Relaxed structures: KTbS2

In KTbS2, a fraction x of the Tb atoms was replaced by La. Every composition used one cell of 12 atoms with 3 of these sites, and the atoms and the lattice relaxed.

K3LaTb2S6 (C2/m), spin-polarized, relaxed in r2SCAN:
{"group": "C2/m", "cell": {"a": 7.17, "b": 12.419, "c": 7.698, "beta": 108.11}, "sites": [["K", "2a", 0, 0, 0], ["K", "4g", 0, 0.3344, 0], ["La", "2d", 0, 0.5, 0.5], ["S", "4i", 0.2235, 0, 0.7052], ["S", "8j", 0.2409, 0.3275, 0.7051], ["Tb", "4h", 0, 0.1668, 0.5]]}

K3La2TbS6 (C2/m), spin-polarized, relaxed in r2SCAN:
{"group": "C2/m", "cell": {"a": 7.302, "b": 12.648, "c": 7.714, "beta": 108.41}, "sites": [["K", "2b", 0, 0.5, 0], ["K", "4g", 0, 0.1671, 0], ["La", "4h", 0, 0.3334, 0.5], ["S", "4i", 0.2474, 0.5, 0.7072], ["S", "8j", 0.2302, 0.1609, 0.7077], ["Tb", "2c", 0, 0, 0.5]]}
